Li6CuZn (P-6m2)

This crystal was modelled from Li6CuAl (P-6m2; itself made from Li3Zn by substitution) by replacing Al by Zn.

How was it computed?
We optimised the atoms and lattice with plane-wave r2SCAN in VASP, keeping the symmetry. For comparison we relaxed it with the machine-learned potential PET-OMAD-S.

Computing times, on virtual CPUs of a shared Intel Xeon server
Method | k-points | One run
r2SCAN (VASP) | 8×8×8 | not given
r2SCAN (GPAW) | 8×8×8 | 3.2 min on 2 CPUs
r2SCAN+D3(BJ) (VASP) | 8×8×8 | not given
PET-OMAD-S | n/a | under 1 s on 1 CPU
One run is the wall time to compute the 8-atom cell from scratch, at fixed geometry with those k-points, plus any analysis of its bands, orbitals and charges, which differs between methods.

The density of states is a broadened average over interpolated bands, and can be 20% or more from the value at the Fermi level itself. A review of the runs doubts the volume per atom from r2SCAN (VASP), as the cell may not be fully relaxed.

Where are the atoms?
The crystal is hexagonal (P-6m2). Its primitive cell in JSON:
{"lattice_angstrom": [[5.6435, 0.0, 0.0], [-2.8217, 4.8874, 0.0], [0.0, 0.0, 4.5489]], "species": ["Li", "Li", "Li", "Li", "Li", "Li", "Zn", "Cu"], "fractional": [[0.3439, 0.1719, 0.5], [0.8281, 0.1719, 0.5], [0.8281, 0.6561, 0.5], [0.6514, 0.8257, 0.0], [0.1743, 0.8257, 0.0], [0.1743, 0.3486, 0.0], [0.6667, 0.3333, 0.0], [0.3333, 0.6667, 0.5]]}

What does the calculation predict?
Property | r2SCAN | PET-OMAD-S
Formation energy (eV/atom) | −0.012 | −0.010
Volume per atom (Å³) | 15.68 | 15.56
Bulk modulus (GPa) | n/a | 24
Density of states at E_F (states/eV per atom) | 0.37 | n/a
Highest phonon at Γ (cm⁻¹) | n/a | 431

It has no band gap in r2SCAN. In GPAW, r2SCAN gives a volume per atom of 16.15 Å³. Local-orbital LDA in the program SIESTA disagrees on the volume per atom, giving 14.30 Å³.

What is known of its stability?
At 0 K, local-orbital LDA in the program SIESTA finds no imaginary vibration at the zone centre.